NbRuIr (P63/mmc)

The starting structure is a calculated one from the Alexandria database (agm003611397).

How was it computed?
The geometry is from PBEsol (our DFT code, 420 eV cutoff) under symmetry constraints. Values from the hybrid HSE06 (our DFT code) follow a separate relaxation.

Computing times, on virtual CPUs of a shared AMD EPYC server
Method | k-points | One run
PBEsol (our DFT code) | 9×9×6 | 28 s on 1 CPU
r2SCAN (our DFT code) | 9×9×6 | 34 s on 1 CPU
MS-PBEl (VASP) | 9×9×6 | not given
HSE06 (our DFT code) | 7×7×5 | 55 s on 2 CPUs
HISS+SOC (our DFT code) | 7×7×5 | 84 s on 12 CPUs
One run is the wall time to compute the 6-atom cell from scratch, at fixed geometry with those k-points, plus any analysis of its bands, orbitals and charges, which differs between methods.

The plasma energy is the unscreened one, from the bands' slopes on the Fermi surface, which was sampled on a fine grid of its own, and not on the k-mesh. It is not the plasmon's energy, which is shifted by transitions between bands. Among metals that have been measured, Drude fits to optical data mostly come within 10% of such values for simple and noble metals. They are up to about 40% lower for transition metals and their compounds, and lower still for strongly correlated ones. The mean over directions is a root mean square. Spin-orbit coupling can matter with Ir: in tests on metals with 5d elements, it lowered the plasma energy by 5% typically and 17% at most. The resistivity is only the part that phonons cause in a perfect, ordered crystal, by the Boltzmann equation with harmonic phonons and no thermal expansion. In tests, half of 74 compounds measured 1.1 to 2 times r2SCAN's value, or 1.2 to 2.1 times PBEsol's, in part from their defects. A quarter measured more, carbides often several times as much, and a few about a third less than was computed. Spin-orbit coupling is left out, and can matter with Ir: in tests with Ta, W, Re, Ir and Pt, leaving it out put the resistivity 4 to 36% low. The mean over directions is the inverse of the mean conductivity, and is near a polycrystal's value. HSE06 tends to make a metal's bands too wide and its moments too large, so a GGA is often nearer to measurement.

What does the calculation predict?
Property | Method and value
Formation energy (eV/atom) | PBEsol gives −0.320, HSE06 gives −0.500
Volume per atom (Å³) | PBEsol gives 15.09, HSE06 gives 15.10
Resistivity from phonons at 300 K (mean over directions), in μΩ cm | PBEsol gives 26.1
Drude plasma energy (mean over directions), in eV | PBEsol gives 4.28

It has no band gap in PBEsol, and the states at the Fermi level are mainly Ru d, Nb d and Ir d. It has none in HSE06 or HISS+SOC either.

What is known of its stability?
At 0 K, PBEsol finds no imaginary vibration in a supercell of 192 atoms.

Where are the atoms?
The crystal is hexagonal (P63/mmc). Its primitive cell in JSON:
{"lattice_angstrom": [[4.3914, 0.0, 0.0], [-2.1957, 3.8031, 0.0], [0.0, 0.0, 5.4211]], "species": ["Nb", "Nb", "Ru", "Ru", "Ir", "Ir"], "fractional": [[0.3333, 0.6667, 0.25], [0.6667, 0.3333, 0.75], [0.0, 0.0, 0.0], [0.0, 0.0, 0.5], [0.3333, 0.6667, 0.75], [0.6667, 0.3333, 0.25]]}